Relaxed structures: BaSrRu2O6

Biaxial strain was applied to BaSrRu2O6 in the (001) plane. Positive strain is tensile. Indices refer to the conventional cell of the ordered crystal (Imm2). The atoms and the rest of the lattice relaxed, so that the only stress is the imposed one.

BaSrRu2O6 (Imm2), -0.5% biaxial strain in the (001) plane, spin-polarized, relaxed in PBE (VASP):
{"group": "Imm2", "cell": {"a": 5.634, "b": 7.957, "c": 5.728}, "sites": [["Ba", "2b", 0, 0.5, 0.0011], ["O", "2a", 0, 0, 0.5589], ["O", "2b", 0, 0.5, 0.4641], ["O", "8e", 0.2423, 0.2244, 0.2421], ["Ru", "4d", 0, 0.2499, 0.5013], ["Sr", "2a", 0, 0, 0.0048]]}

BaSrRu2O6 (Imm2), +0.5% biaxial strain in the (001) plane, spin-polarized, relaxed in PBE (VASP):
{"group": "Imm2", "cell": {"a": 5.691, "b": 8.037, "c": 5.68}, "sites": [["Ba", "2b", 0, 0.5, 0], ["O", "2a", 0, 0, 0.5569], ["O", "2b", 0, 0.5, 0.4669], ["O", "8e", 0.2419, 0.2251, 0.2418], ["Ru", "4d", 0, 0.2499, 0.5013], ["Sr", "2a", 0, 0, 0.0066]]}

BaSrRu2O6 (Imm2), +1% biaxial strain in the (001) plane, spin-polarized, relaxed in PBE (VASP):
{"group": "Imm2", "cell": {"a": 5.719, "b": 8.077, "c": 5.657}, "sites": [["Ba", "2b", 0, 0.5, 0.0005], ["O", "2a", 0, 0, 0.4441], ["O", "2b", 0, 0.5, 0.5317], ["O", "8e", 0.2417, 0.2255, 0.7584], ["Ru", "4d", 0, 0.2499, 0.4987], ["Sr", "2a", 0, 0, 0.9924]]}

BaSrRu2O6 (Imm2), +1% biaxial strain in the (001) plane, other dimensions held, spin-polarized, relaxed in PBE (VASP):
{"group": "Imm2", "cell": {"a": 5.719, "b": 8.077, "c": 5.704}, "sites": [["Ba", "2b", 0, 0.5, 0], ["O", "2a", 0, 0, 0.5567], ["O", "2b", 0, 0.5, 0.467], ["O", "8e", 0.2419, 0.2251, 0.2416], ["Ru", "4d", 0, 0.2499, 0.5014], ["Sr", "2a", 0, 0, 0.0071]]}
